Relaxed structures: LaSb

One point defect at a time was put into LaSb: Sb vacancy; La vacancy. The perfect cell has 32 atoms. Its lattice was held, and the atoms relaxed.

LaSb (Fm-3m), relaxed in r2SCAN+D3(BJ):
{"group": "Fm-3m", "cell": {"a": 6.527}, "sites": [["La", "4a", 0, 0, 0], ["Sb", "4b", 0, 0, 0.5]]}

A neutral Sb vacancy in LaSb (Fm-3m), 32-atom cell, relaxed in r2SCAN+D3(BJ):
{"group": "Im-3m", "cell": {"a": 13.053}, "sites": [["La", "8c", 0.25, 0.25, 0.25], ["La", "12d", 0, 0.25, 0.5], ["La", "12e", 0, 0, 0.2545], ["Sb", "6b", 0, 0, 0.5], ["Sb", "24h", 0, 0.2487, 0.2487]]}

A neutral La vacancy in LaSb (Fm-3m), 32-atom cell, relaxed in r2SCAN+D3(BJ):
{"group": "Im-3m", "cell": {"a": 13.053}, "sites": [["La", "6b", 0, 0, 0.5], ["La", "24h", 0, 0.2485, 0.2485], ["Sb", "8c", 0.25, 0.25, 0.25], ["Sb", "12d", 0, 0.25, 0.5], ["Sb", "12e", 0, 0, 0.2526]]}
